Relaxed structures: Ti2SiGe

A uniaxial stress strained Ti2SiGe along [100]. Positive strain is tensile. Indices refer to the conventional cell of the ordered crystal (P2/m). The atoms and the rest of the lattice relaxed, so that the only stress is the imposed one.

Ti2SiGe (P2/m), -1.2% uniaxial strain along [100], relaxed in PBE:
{"group": "P2/m", "cell": {"a": 2.84, "b": 3.805, "c": 5.762, "beta": 100.08}, "sites": [["Ge", "1f", 0, 0.5, 0.5], ["Si", "1b", 0, 0.5, 0], ["Ti", "2m", 0.4828, 0, 0.2428]]}

Ti2SiGe (P2/m), -2.4% uniaxial strain along [100], relaxed in PBE:
{"group": "P2/m", "cell": {"a": 2.806, "b": 3.82, "c": 5.768, "beta": 99.75}, "sites": [["Ge", "1f", 0, 0.5, 0.5], ["Si", "1b", 0, 0.5, 0], ["Ti", "2m", 0.4821, 0, 0.2428]]}

Ti2SiGe (P2/m), -3.6% uniaxial strain along [100], relaxed in PBE:
{"group": "P2/m", "cell": {"a": 2.771, "b": 3.837, "c": 5.771, "beta": 99.45}, "sites": [["Ge", "1f", 0, 0.5, 0.5], ["Si", "1b", 0, 0.5, 0], ["Ti", "2m", 0.4813, 0, 0.2427]]}

Ti2SiGe (P2/m), -3.6% uniaxial strain along [100], other dimensions held, relaxed in PBE:
{"group": "P2/m", "cell": {"a": 2.771, "b": 3.79, "c": 5.752, "beta": 100.15}, "sites": [["Ge", "1f", 0, 0.5, 0.5], ["Si", "1b", 0, 0.5, 0], ["Ti", "2m", 0.4844, 0, 0.2431]]}
